Relaxed structures: AgGaTe2

The amount of Nb in AgGaTe2 was varied, by putting it in place of one Ag atom in cells of 32 and 16 atoms. In each cell the atoms and the lattice relaxed.

AgGaTe2 (I-42d), relaxed in r2SCAN-L (VASP):
{"group": "I-42d", "cell": {"a": 6.391, "c": 12.143}, "sites": [["Ag", "4a", 0, 0, 0], ["Ga", "4b", 0, 0, 0.5], ["Te", "8d", 0.2292, 0.75, 0.625]]}

Nb substituting for Ag in AgGaTe2 (I-42d), 12.5% Nb, relaxed in r2SCAN (VASP):
{"group": "I-4", "cell": {"a": 8.959, "c": 24.622}, "sites": [["Ag", "2a", 0, 0, 0], ["Ag", "2c", 0, 0.5, 0.25], ["Ag", "2d", 0, 0.5, 0.75], ["Ag", "8g", 0.2447, 0.746, 0.8752], ["Ga", "4e", 0, 0, 0.2489], ["Ga", "4f", 0, 0.5, 0.5009], ["Ga", "8g", 0.2486, 0.2495, 0.3733], ["Nb", "2b", 0, 0, 0.5], ["Te", "8g", 0.0053, 0.7576, 0.187], ["Te", "8g", 0.0064, 0.2478, 0.4383], ["Te", "8g", 0.0082, 0.7593, 0.6889], ["Te", "8g", 0.0136, 0.2581, 0.9371]]}

Nb substituting for Ag in AgGaTe2 (I-42d), 12.5% Nb, relaxed in PBEsol (VASP):
{"group": "I-4", "cell": {"a": 8.858, "c": 24.572}, "sites": [["Ag", "2a", 0, 0, 0], ["Ag", "2c", 0, 0.5, 0.25], ["Ag", "2d", 0, 0.5, 0.75], ["Ag", "8g", 0.2438, 0.7452, 0.8757], ["Ga", "4e", 0, 0, 0.2487], ["Ga", "4f", 0, 0.5, 0.5007], ["Ga", "8g", 0.2488, 0.2496, 0.3728], ["Nb", "2b", 0, 0, 0.5], ["Te", "8g", 0.0013, 0.7547, 0.1869], ["Te", "8g", 0.004, 0.2455, 0.438], ["Te", "8g", 0.0052, 0.757, 0.689], ["Te", "8g", 0.0124, 0.2555, 0.9373]]}

Nb substituting for Ag in AgGaTe2 (I-42d), 12.5% Nb, relaxed in r2SCAN-L (VASP):
{"group": "I-4", "cell": {"a": 9.01, "c": 24.71}, "sites": [["Ag", "2a", 0, 0, 0], ["Ag", "2c", 0, 0.5, 0.25], ["Ag", "2d", 0, 0.5, 0.75], ["Ag", "8g", 0.2421, 0.7461, 0.8748], ["Ga", "4e", 0, 0, 0.2495], ["Ga", "4f", 0, 0.5, 0.5006], ["Ga", "8g", 0.2473, 0.2499, 0.3737], ["Nb", "2b", 0, 0, 0.5], ["Te", "8g", 0.0055, 0.2471, 0.4384], ["Te", "8g", 0.0065, 0.7587, 0.1871], ["Te", "8g", 0.0099, 0.76, 0.6888], ["Te", "8g", 0.0156, 0.2591, 0.9373]]}

Nb substituting for Ag in AgGaTe2 (I-42d), 25% Nb, relaxed in r2SCAN (VASP):
16
Lattice="-3.1812 3.1416 6.2543 3.1812 -3.1416 6.2543 6.3746 6.2956 0" pbc="T T T"
Ag 6.372 3.151 3.177
Ga 3.19 6.292 3.152
Te 1.543 1.59 4.626
Te 4.791 4.831 4.721
Ga 0.005 0.032 6.239
Ga 0.001 6.257 6.239
Ag 3.129 3.239 6.265
Ag 3.252 9.346 6.265
Te 1.605 -1.537 7.81
Te 4.763 1.543 7.81
Te -1.467 1.532 7.863
Te 1.473 4.757 7.863
Nb 3.184 0.003 9.322
Ga 0.003 3.145 9.367
Te 1.644 1.558 10.88
Te 4.771 4.612 10.975

Nb substituting for Ag in AgGaTe2 (I-42d), 25% Nb, relaxed in PBEsol (VASP):
16
Lattice="-3.1562 3.1043 6.2321 3.1562 -3.1043 6.2321 6.3267 6.223 0" pbc="T T T"
Ga 3.16 0.004 3.145
Ga 3.167 6.219 3.137
Ag 6.323 3.115 3.177
Te 1.517 1.642 4.624
Te 4.749 4.747 4.701
Ga -0.007 0.045 6.212
Ag 3.087 3.231 6.249
Ga 0.014 6.171 6.212
Ag 3.246 9.208 6.249
Te 1.616 -1.544 7.747
Te 4.704 1.551 7.747
Te -1.477 1.507 7.858
Te 1.485 4.709 7.858
Nb 3.16 0.004 9.241
Te 1.647 1.47 10.856
Te 4.741 4.587 10.933

Nb substituting for Ag in AgGaTe2 (I-42d), 25% Nb, relaxed in r2SCAN-L (VASP):
16
Lattice="-3.2014 3.1511 6.2938 3.2014 -3.1511 6.2938 6.4268 6.3264 0" pbc="T T T"
Ag 6.421 3.169 3.187
Ga 3.219 6.32 3.175
Te 1.543 1.595 4.652
Te 4.827 4.851 4.753
Ga 0.005 0.01 6.269
Ag 3.139 3.268 6.315
Ag 3.299 9.373 6.315
Te 1.628 -1.535 7.868
Te -1.452 1.522 7.912
Te 4.787 1.547 7.868
Te 1.464 4.793 7.912
Nb 3.207 0.006 9.383
Ga 0.006 3.157 9.417
Te 1.67 1.568 10.945
Te 4.813 4.639 11.047
Ga 3.208 3.153 12.562
